Relaxed structures: MoB2

In MoB2, every B atom was replaced by C, P or Ga. Each began in the structure of MoB2, and the atoms and the lattice relaxed within its symmetry.

MoB2 (P6/mmm), relaxed in MS-PBEl (VASP):
{"group": "P6/mmm", "cell": {"a": 3.016, "c": 3.338}, "sites": [["B", "2d", "1/3", "2/3", 0.5], ["Mo", "1a", 0, 0, 0]]}

MoB2 (P6/mmm), relaxed in MS2 (GPAW):
{"group": "P6/mmm", "cell": {"a": 2.99, "c": 3.367}, "sites": [["B", "2d", "1/3", "2/3", 0.5], ["Mo", "1a", 0, 0, 0]]}

MoP2 (P6/mmm), unstable to distortion according to a learned potential, relaxed in r2SCAN (VASP):
{"group": "P6/mmm", "cell": {"a": 4.061, "c": 2.904}, "sites": [["Mo", "1a", 0, 0, 0], ["P", "2d", "1/3", "2/3", 0.5]]}

MoP2 (P6/mmm), unstable to distortion according to a learned potential, relaxed in PBEsol (VASP):
{"group": "P6/mmm", "cell": {"a": 4.053, "c": 2.852}, "sites": [["Mo", "1a", 0, 0, 0], ["P", "2d", "1/3", "2/3", 0.5]]}

MoP2 (P6/mmm), unstable to distortion according to a learned potential, relaxed in WC (ABINIT):
{"group": "P6/mmm", "cell": {"a": 4.064, "c": 2.864}, "sites": [["Mo", "1a", 0, 0, 0], ["P", "2d", "1/3", "2/3", 0.5]]}

MoP2 (P6/mmm), unstable to distortion according to a learned potential, relaxed in MS-PBEl (VASP):
{"group": "P6/mmm", "cell": {"a": 4.084, "c": 2.849}, "sites": [["Mo", "1a", 0, 0, 0], ["P", "2d", "1/3", "2/3", 0.5]]}

MoP2 (P6/mmm), unstable to distortion according to a learned potential, relaxed in MS2 (GPAW):
{"group": "P6/mmm", "cell": {"a": 4.088, "c": 2.854}, "sites": [["Mo", "1a", 0, 0, 0], ["P", "2d", "1/3", "2/3", 0.5]]}

MoC2 (P6/mmm), held on the lattice of MoB2, relaxed in r2SCAN (VASP):
{"group": "P6/mmm", "cell": {"a": 3.021, "c": 3.324}, "sites": [["C", "2d", "1/3", "2/3", 0.5], ["Mo", "1a", 0, 0, 0]]}

MoC2 (P6/mmm), held on the lattice of MoB2, relaxed in PBEsol (VASP):
{"group": "P6/mmm", "cell": {"a": 3.019, "c": 3.285}, "sites": [["C", "2d", "1/3", "2/3", 0.5], ["Mo", "1a", 0, 0, 0]]}

MoC2 (P6/mmm), held on the lattice of MoB2, relaxed in WC (ABINIT):
{"group": "P6/mmm", "cell": {"a": 3.021, "c": 3.298}, "sites": [["C", "2d", "1/3", "2/3", 0.5], ["Mo", "1a", 0, 0, 0]]}

MoC2 (P6/mmm), held on the lattice of MoB2, relaxed in MS-PBEl (VASP):
{"group": "P6/mmm", "cell": {"a": 3.016, "c": 3.338}, "sites": [["C", "2d", "1/3", "2/3", 0.5], ["Mo", "1a", 0, 0, 0]]}

MoC2 (P6/mmm), held on the lattice of MoB2, relaxed in MS2 (GPAW):
{"group": "P6/mmm", "cell": {"a": 2.99, "c": 3.367}, "sites": [["C", "2d", "1/3", "2/3", 0.5], ["Mo", "1a", 0, 0, 0]]}
